Relaxed structures: HfZrCoNi

In HfZrCoNi, every Zr atom was replaced by Sc, Ti or Ta. Each began in the structure of HfZrCoNi, and the atoms and the lattice relaxed within its symmetry.

HfZrCoNi (Amm2), relaxed in rev-vdW-DF2 (VASP):
{"group": "Amm2", "cell": {"a": 4.036, "b": 3.254, "c": 9.705}, "sites": [["Co", "2a", 0, 0, 0.7274], ["Hf", "2a", 0, 0, 0], ["Ni", "2b", 0.5, 0, 0.5562], ["Zr", "2b", 0.5, 0, 0.2805]]}

HfZrCoNi (Amm2), relaxed in r2SCAN-L (VASP):
{"group": "Amm2", "cell": {"a": 4.062, "b": 3.255, "c": 9.754}, "sites": [["Co", "2a", 0, 0, 0.7263], ["Hf", "2a", 0, 0, 0.0001], ["Ni", "2b", 0.5, 0, 0.5569], ["Zr", "2b", 0.5, 0, 0.2807]]}

HfZrCoNi (Amm2), relaxed in HSE12s (our DFT code):
{"group": "Amm2", "cell": {"a": 4.123, "b": 3.122, "c": 9.918}, "sites": [["Co", "2a", 0, 0, 0.7275], ["Hf", "2a", 0, 0, 0.002], ["Ni", "2b", 0.5, 0, 0.5558], ["Zr", "2b", 0.5, 0, 0.2788]]}

HfScCoNi (Amm2), relaxed in PBEsol (our DFT code):
{"group": "Amm2", "cell": {"a": 4.18, "b": 3.203, "c": 9.254}, "sites": [["Co", "2a", 0, 0, 0.7217], ["Hf", "2a", 0, 0, 0.0005], ["Ni", "2b", 0.5, 0, 0.5599], ["Sc", "2b", 0.5, 0, 0.2819]]}

HfScCoNi (Amm2), relaxed in r2SCAN+rVV10 (our DFT code):
{"group": "Amm2", "cell": {"a": 4.238, "b": 3.165, "c": 9.311}, "sites": [["Co", "2a", 0, 0, 0.7236], ["Hf", "2a", 0, 0, 0.0009], ["Ni", "2b", 0.5, 0, 0.5585], ["Sc", "2b", 0.5, 0, 0.2811]]}

HfScCoNi (Amm2), relaxed in HSE06 (our DFT code):
{"group": "Amm2", "cell": {"a": 4.355, "b": 3.121, "c": 9.278}, "sites": [["Co", "2a", 0, 0, 0.7267], ["Hf", "2a", 0, 0, 0.0006], ["Ni", "2b", 0.5, 0, 0.5563], ["Sc", "2b", 0.5, 0, 0.2805]]}

HfTiCoNi (Amm2), relaxed in PBEsol (our DFT code):
{"group": "Amm2", "cell": {"a": 3.995, "b": 3.032, "c": 9.464}, "sites": [["Co", "2a", 0, 0, 0.7291], ["Hf", "2a", 0, 0, 0.9953], ["Ni", "2b", 0.5, 0, 0.5601], ["Ti", "2b", 0.5, 0, 0.2796]]}

HfTiCoNi (Amm2), relaxed in r2SCAN+rVV10 (our DFT code):
{"group": "Amm2", "cell": {"a": 4.029, "b": 3.002, "c": 9.533}, "sites": [["Co", "2a", 0, 0, 0.7293], ["Hf", "2a", 0, 0, 0.9961], ["Ni", "2b", 0.5, 0, 0.5595], ["Ti", "2b", 0.5, 0, 0.2792]]}

HfTiCoNi (Amm2), relaxed in HSE06 (our DFT code):
{"group": "Amm2", "cell": {"a": 4.032, "b": 2.987, "c": 9.637}, "sites": [["Co", "2a", 0, 0, 0.73], ["Hf", "2a", 0, 0, 0.9967], ["Ni", "2b", 0.5, 0, 0.5588], ["Ti", "2b", 0.5, 0, 0.2787]]}

HfTaCoNi (Amm2), relaxed in PBEsol (our DFT code):
{"group": "Amm2", "cell": {"a": 3.936, "b": 3.104, "c": 9.649}, "sites": [["Co", "2a", 0, 0, 0.7306], ["Hf", "2a", 0, 0, 0.9967], ["Ni", "2b", 0.5, 0, 0.5583], ["Ta", "2b", 0.5, 0, 0.2784]]}

HfTaCoNi (Amm2), relaxed in rev-vdW-DF2 (VASP):
{"group": "Amm2", "cell": {"a": 3.947, "b": 3.127, "c": 9.687}, "sites": [["Co", "2a", 0, 0, 0.7311], ["Hf", "2a", 0, 0, 0.997], ["Ni", "2b", 0.5, 0, 0.5573], ["Ta", "2b", 0.5, 0, 0.2786]]}

HfTaCoNi (Amm2), relaxed in r2SCAN-L (VASP):
{"group": "Amm2", "cell": {"a": 3.969, "b": 3.125, "c": 9.719}, "sites": [["Co", "2a", 0, 0, 0.7305], ["Hf", "2a", 0, 0, 0.997], ["Ni", "2b", 0.5, 0, 0.5578], ["Ta", "2b", 0.5, 0, 0.2788]]}

HfTaCoNi (Amm2), relaxed in r2SCAN+rVV10 (our DFT code):
{"group": "Amm2", "cell": {"a": 3.952, "b": 3.09, "c": 9.694}, "sites": [["Co", "2a", 0, 0, 0.7307], ["Hf", "2a", 0, 0, 0.9969], ["Ni", "2b", 0.5, 0, 0.5583], ["Ta", "2b", 0.5, 0, 0.2782]]}

HfTaCoNi (Amm2), relaxed in HSE12s (our DFT code):
{"group": "Amm2", "cell": {"a": 4.035, "b": 3.017, "c": 9.792}, "sites": [["Co", "2a", 0, 0, 0.7292], ["Hf", "2a", 0, 0, 0.9972], ["Ni", "2b", 0.5, 0, 0.5598], ["Ta", "2b", 0.5, 0, 0.2779]]}

HfTaCoNi (Amm2), relaxed in HSE06 (our DFT code):
{"group": "Amm2", "cell": {"a": 3.971, "b": 3.074, "c": 9.777}, "sites": [["Co", "2a", 0, 0, 0.7313], ["Hf", "2a", 0, 0, 0.9969], ["Ni", "2b", 0.5, 0, 0.5591], ["Ta", "2b", 0.5, 0, 0.2768]]}

HfTiCoNi (Amm2), held on the lattice of HfZrCoNi, relaxed in r2SCAN (our DFT code):
{"group": "Amm2", "cell": {"a": 4.058, "b": 3.216, "c": 9.806}, "sites": [["Co", "2a", 0, 0, 0.728], ["Hf", "2a", 0, 0, 0.9971], ["Ni", "2b", 0.5, 0, 0.5619], ["Ti", "2b", 0.5, 0, 0.277]]}

HfTiCoNi (Amm2), held on the lattice of HfZrCoNi, relaxed in PBEsol (our DFT code):
{"group": "Amm2", "cell": {"a": 4.02, "b": 3.236, "c": 9.65}, "sites": [["Co", "2a", 0, 0, 0.7276], ["Hf", "2a", 0, 0, 0.9963], ["Ni", "2b", 0.5, 0, 0.5625], ["Ti", "2b", 0.5, 0, 0.2778]]}

HfTiCoNi (Amm2), held on the lattice of HfZrCoNi, relaxed in r2SCAN+rVV10 (our DFT code):
{"group": "Amm2", "cell": {"a": 4.05, "b": 3.199, "c": 9.78}, "sites": [["Co", "2a", 0, 0, 0.7281], ["Hf", "2a", 0, 0, 0.997], ["Ni", "2b", 0.5, 0, 0.5616], ["Ti", "2b", 0.5, 0, 0.2774]]}

HfTiCoNi (Amm2), held on the lattice of HfZrCoNi, relaxed in HSE06 (our DFT code):
{"group": "Amm2", "cell": {"a": 4.115, "b": 3.131, "c": 9.896}, "sites": [["Co", "2a", 0, 0, 0.7291], ["Hf", "2a", 0, 0, 0.9991], ["Ni", "2b", 0.5, 0, 0.5602], ["Ti", "2b", 0.5, 0, 0.2757]]}
